Cs4MnAs2Cl12 (R-3m)

The starting structure is that of Cs4CuSb2Cl12 (C2/m), with Cu replaced by Mn and Sb replaced by As.

Method
The geometry is from PBEsol (Quantum ESPRESSO, 40 Ry cutoff) under symmetry constraints. Values from the machine-learned potential PET-OMat-S+D3(BJ) follow a separate relaxation.

Computing times, on virtual CPUs of a shared server
Method | k-points | One run
PBEsol (Quantum ESPRESSO) | 3×3×3 | 6.6 min on 8 CPUs
PET-OMat-S+D3(BJ) | n/a | under 1 s on 1 CPU
One run is the wall time to compute the 19-atom cell from scratch, at fixed geometry with those k-points, plus any analysis of its bands, orbitals and charges, which differs between methods.

The formation energy's elemental references include antiferromagnetic fcc Mn. The spins were started parallel, and another order may lie lower.

Structure
data_Cs4MnAs2Cl12
_symmetry_space_group_name_H-M 'R-3m'
_symmetry_Int_Tables_number 166
_cell_length_a 7.278
_cell_length_b 7.278
_cell_length_c 35.474
_cell_angle_alpha 90
_cell_angle_beta 90
_cell_angle_gamma 120
loop_
_atom_site_label
_atom_site_fract_x
_atom_site_fract_y
_atom_site_fract_z
Cl1 0.0126 0.5063 0.1263
Cl2 0.3575 0.1787 0.044
Mn1 0 0 0.5
As1 0 0 0.2531
Cs1 0 0 0.3773
Cs2 0 0 0.1272

Mn has 6 Cl at 2.48 Å; As has 6 Cl at 2.33 to 2.73 Å.

Properties
Band gap (eV): PBEsol gives 1.70
Formation energy (eV/atom): PBEsol gives −1.440, PET-OMat-S+D3(BJ) gives −1.664
Spin moment per atom (μB): PBEsol gives 0.26
Volume per atom (Å³): PBEsol gives 28.55, PET-OMat-S+D3(BJ) gives 29.36
Bulk modulus (GPa): PET-OMat-S+D3(BJ) gives 17
Harmonic-mean hole mass (m_e): PBEsol gives 1.35
Shear modulus (GPa): PET-OMat-S+D3(BJ) gives 10

In PBEsol the valence edge is mainly Cl p and Mn d.

Stability
At 0 K, PBEsol in the program GPAW finds no imaginary vibration at the zone centre.